Relaxed structures: Ba2CaNbS6

Hydrostatic pressure was applied to Ba2CaNbS6. The atoms and the lattice relaxed at each pressure.

Ba2CaNbS6 (C2/m), at 1 GPa, relaxed in r2SCAN (VASP):
{"group": "C2/m", "cell": {"a": 12.313, "b": 6.751, "c": 7.48, "beta": 125.27}, "sites": [["Ba", "4i", 0.2439, 0, 0.7472], ["Ca", "2a", 0, 0, 0], ["Nb", "2d", 0, 0.5, 0.5], ["S", "4i", 0.2339, 0.5, 0.8135], ["S", "8j", 0.0457, 0.2542, 0.315]]}

Ba2CaNbS6 (C2/m), at 1 GPa, relaxed in PBEsol (VASP):
{"group": "C2/m", "cell": {"a": 12.114, "b": 6.513, "c": 7.509, "beta": 125.06}, "sites": [["Ba", "4i", 0.2418, 0, 0.7487], ["Ca", "2a", 0, 0, 0], ["Nb", "2d", 0, 0.5, 0.5], ["S", "4i", 0.2335, 0.5, 0.8174], ["S", "8j", 0.051, 0.2492, 0.3213]]}

Ba2CaNbS6 (C2/m), at 2 GPa, relaxed in r2SCAN (VASP):
{"group": "C2/m", "cell": {"a": 12.266, "b": 6.679, "c": 7.478, "beta": 125.46}, "sites": [["Ba", "4i", 0.2449, 0, 0.7495], ["Ca", "2a", 0, 0, 0], ["Nb", "2d", 0, 0.5, 0.5], ["S", "4i", 0.2344, 0.5, 0.8152], ["S", "8j", 0.0466, 0.2532, 0.3158]]}

Ba2CaNbS6 (C2/m), at 2 GPa, relaxed in PBEsol (VASP):
{"group": "C2/m", "cell": {"a": 12.069, "b": 6.453, "c": 7.501, "beta": 125.27}, "sites": [["Ba", "4i", 0.2431, 0, 0.751], ["Ca", "2a", 0, 0, 0], ["Nb", "2d", 0, 0.5, 0.5], ["S", "4i", 0.2341, 0.5, 0.819], ["S", "8j", 0.0518, 0.2482, 0.322]]}

Ba2CaNbS6 (C2/m), at 4 GPa, relaxed in r2SCAN (VASP):
{"group": "C2/m", "cell": {"a": 12.183, "b": 6.558, "c": 7.469, "beta": 125.84}, "sites": [["Ba", "4i", 0.2468, 0, 0.7536], ["Ca", "2a", 0, 0, 0], ["Nb", "2d", 0, 0.5, 0.5], ["S", "4i", 0.2354, 0.5, 0.8184], ["S", "8j", 0.0481, 0.2514, 0.3173]]}

Ba2CaNbS6 (C2/m), at 4 GPa, relaxed in PBEsol (VASP):
{"group": "C2/m", "cell": {"a": 11.991, "b": 6.347, "c": 7.484, "beta": 125.71}, "sites": [["Ba", "4i", 0.2459, 0, 0.7553], ["Ca", "2a", 0, 0, 0], ["Nb", "2d", 0, 0.5, 0.5], ["S", "4i", 0.2351, 0.5, 0.8221], ["S", "8j", 0.0531, 0.2466, 0.3232]]}
